Relaxed structures: MgTiGeO5

Biaxial strain was applied to MgTiGeO5 in the (100) plane. Positive strain is tensile. Indices refer to the conventional cell of the ordered crystal (Amm2). The atoms and the rest of the lattice relaxed, so that the only stress is the imposed one.

MgTiGeO5 (Amm2), +1.5% biaxial strain in the (100) plane, relaxed in PBEsol:
{"group": "Amm2", "cell": {"a": 9.779, "b": 3.733, "c": 9.877}, "sites": [["Ge", "4c", 0.3175, 0, 0.8673], ["Mg", "2a", 0, 0, 0.8055], ["Mg", "2b", 0.5, 0, 0.193], ["O", "2a", 0, 0, 0.2077], ["O", "2b", 0.5, 0, 0.7848], ["O", "4c", 0.1412, 0, 0.9514], ["O", "4c", 0.2007, 0, 0.694], ["O", "4c", 0.3123, 0, 0.3136], ["O", "4c", 0.3649, 0, 0.0447], ["Ti", "4c", 0.1894, 0, 0.1334]]}

MgTiGeO5 (Amm2), +3% biaxial strain in the (100) plane, relaxed in PBEsol:
{"group": "Amm2", "cell": {"a": 9.688, "b": 3.788, "c": 10.023}, "sites": [["Ge", "4c", 0.3165, 0, 0.8675], ["Mg", "2a", 0, 0, 0.8047], ["Mg", "2b", 0.5, 0, 0.1941], ["O", "2a", 0, 0, 0.2065], ["O", "2b", 0.5, 0, 0.7854], ["O", "4c", 0.1409, 0, 0.9519], ["O", "4c", 0.2011, 0, 0.6946], ["O", "4c", 0.3119, 0, 0.313], ["O", "4c", 0.3653, 0, 0.0441], ["Ti", "4c", 0.1905, 0, 0.1335]]}

MgTiGeO5 (Amm2), +4.5% biaxial strain in the (100) plane, relaxed in PBEsol:
{"group": "Amm2", "cell": {"a": 9.606, "b": 3.843, "c": 10.169}, "sites": [["Ge", "4c", 0.3156, 0, 0.8676], ["Mg", "2a", 0, 0, 0.8041], ["Mg", "2b", 0.5, 0, 0.1954], ["O", "2a", 0, 0, 0.2043], ["O", "2b", 0.5, 0, 0.7866], ["O", "4c", 0.1407, 0, 0.952], ["O", "4c", 0.2015, 0, 0.6953], ["O", "4c", 0.3115, 0, 0.3122], ["O", "4c", 0.3656, 0, 0.0438], ["Ti", "4c", 0.1917, 0, 0.1338]]}

MgTiGeO5 (Amm2), +4.5% biaxial strain in the (100) plane, other dimensions held, relaxed in PBEsol:
{"group": "Amm2", "cell": {"a": 9.882, "b": 3.843, "c": 10.169}, "sites": [["Ge", "4c", 0.3159, 0, 0.8677], ["Mg", "2a", 0, 0, 0.8063], ["Mg", "2b", 0.5, 0, 0.1933], ["O", "2a", 0, 0, 0.2026], ["O", "2b", 0.5, 0, 0.7879], ["O", "4c", 0.143, 0, 0.9523], ["O", "4c", 0.2007, 0, 0.6959], ["O", "4c", 0.3117, 0, 0.3108], ["O", "4c", 0.3631, 0, 0.0443], ["Ti", "4c", 0.1909, 0, 0.134]]}
